Relaxed structures: TaSiCSn

Hydrostatic pressure was applied to TaSiCSn. The atoms and the lattice relaxed at each pressure.

TaSiCSn (Pmm2), unstable to distortion according to a learned potential, relaxed in PBEsol (SIESTA):
{"group": "Pmm2", "cell": {"a": 2.977, "b": 3.041, "c": 7.341}, "sites": [["C", "1b", 0, 0.5, 0.2785], ["Si", "1d", 0.5, 0.5, 0.428], ["Sn", "1a", 0, 0, 0.0656], ["Ta", "1c", 0.5, 0, 0.7279]]}

TaSiCSn (Pmm2), at 5 GPa, relaxed in PBE (GPAW):
{"group": "Pmm2", "cell": {"a": 2.962, "b": 3.028, "c": 7.314}, "sites": [["C", "1b", 0, 0.5, 0.2782], ["Si", "1d", 0.5, 0.5, 0.4268], ["Sn", "1a", 0, 0, 0.0666], ["Ta", "1c", 0.5, 0, 0.7285]]}

TaSiCSn (Pmm2), at 5 GPa, relaxed in PBEsol (SIESTA):
{"group": "Pmm2", "cell": {"a": 2.942, "b": 2.986, "c": 7.303}, "sites": [["C", "1b", 0, 0.5, 0.2786], ["Si", "1d", 0.5, 0.5, 0.4289], ["Sn", "1a", 0, 0, 0.0641], ["Ta", "1c", 0.5, 0, 0.7284]]}

TaSiCSn (Pmm2), at 10 GPa, relaxed in PBE (GPAW):
{"group": "Pmm2", "cell": {"a": 2.93, "b": 2.975, "c": 7.281}, "sites": [["C", "1b", 0, 0.5, 0.2783], ["Si", "1d", 0.5, 0.5, 0.4279], ["Sn", "1a", 0, 0, 0.065], ["Ta", "1c", 0.5, 0, 0.7289]]}

TaSiCSn (Pmm2), at 10 GPa, relaxed in PBEsol (SIESTA):
{"group": "Pmm2", "cell": {"a": 2.912, "b": 2.933, "c": 7.276}, "sites": [["C", "1b", 0, 0.5, 0.2787], ["Si", "1d", 0.5, 0.5, 0.43], ["Sn", "1a", 0, 0, 0.0625], ["Ta", "1c", 0.5, 0, 0.7287]]}

TaSiCSn (Pmm2), at 20 GPa, relaxed in PBE (GPAW):
{"group": "Pmm2", "cell": {"a": 2.875, "b": 2.89, "c": 7.223}, "sites": [["C", "1b", 0, 0.5, 0.2783], ["Si", "1d", 0.5, 0.5, 0.4296], ["Sn", "1a", 0, 0, 0.0626], ["Ta", "1c", 0.5, 0, 0.7295]]}

TaSiCSn (Pmm2), at 20 GPa, relaxed in PBEsol (SIESTA):
{"group": "Pmm2", "cell": {"a": 2.857, "b": 2.859, "c": 7.217}, "sites": [["C", "1c", 0.5, 0, 0.7213], ["Si", "1d", 0.5, 0.5, 0.5684], ["Sn", "1a", 0, 0, 0.9395], ["Ta", "1b", 0, 0.5, 0.2708]]}
